Monoclinic KRb2Ag3O6 from first principles

This crystal was built from RbAgO2 (Pmmm) by replacing 33.3% of the Rb by K in an ordered pattern, then rearranging the K and Rb atoms into a pattern of space group C2/m.

How was it computed?
We optimised the atoms and lattice with plane-wave HSE06 in VASP, keeping the symmetry. We then ran mBJ (VASP) on the result. For comparison we relaxed it with r2SCAN (VASP) and the machine-learned potential MACE-MPA-0.

Computing times, on virtual CPUs of a shared Intel Xeon server
Method | k-points | One run
HSE06 (VASP) | 2×2×2 | 13 min on 16 CPUs
r2SCAN (VASP) | 3×3×3 | 4.1 min on 6 CPUs
mBJ (VASP) | 3×3×3 | 38 min on 4 CPUs
MVS (VASP) | 3×3×3 | 5.5 min on 4 CPUs
DD-r2SCANH (VASP) | 2×2×2 | 7.5 min on 16 CPUs
MACE-MPA-0 | n/a | under 1 s on 1 CPU
One run is the wall time to compute the 24-atom cell from scratch, at fixed geometry with those k-points, plus any analysis of its bands, orbitals and charges, which differs between methods. One run of DD-r2SCANH (VASP) leaves out the run for its permittivity. Semilocal runs correct the energies, forces and stresses of HSE06 (VASP) for a coarse k-mesh, and a single run's time leaves them out.

The HSE06 k-mesh is coarse, which can put its gap about 0.1 eV off.

What does the calculation predict?
Property | Method and value
Band gap (eV) | HSE06 gives 2.38, r2SCAN gives 1.00, mBJ gives 2.00
Formation energy (eV/atom) | HSE06 gives −0.538, r2SCAN gives −0.794, MACE-MPA-0 gives −0.762
Volume per atom (Å³) | HSE06 gives 17.21, r2SCAN gives 16.81, MACE-MPA-0 gives 17.95
Bulk modulus (GPa) | MACE-MPA-0 gives 39
Harmonic-mean electron mass (m_e) | r2SCAN gives 0.779

In HSE06 the gap is indirect; the valence edge is mainly O p.

What is known of its stability?
At 0 K, MACE-MPA-0 finds no imaginary vibration at the zone centre.

Where are the atoms?
The crystal is monoclinic, C2/m (No. 12), with a = 9.714 Å, b = 11.998 Å, c = 8.195 Å, β = 120.1°. Its sites are O 8j (0.166, 0.3599, 0.164), 8j (0.169, 0.1405, 0.165), 4h (0, 0.1406, 1/2), 4h (0, 0.3594, 1/2); K 4i (0.417, 0, 0.164); Rb 4i (0.085, 0, 0.836), 4i (0.254, 0, 0.502); Ag 4g (0, 0.2497, 0), 8j (0.334, 0.2503, 0.332).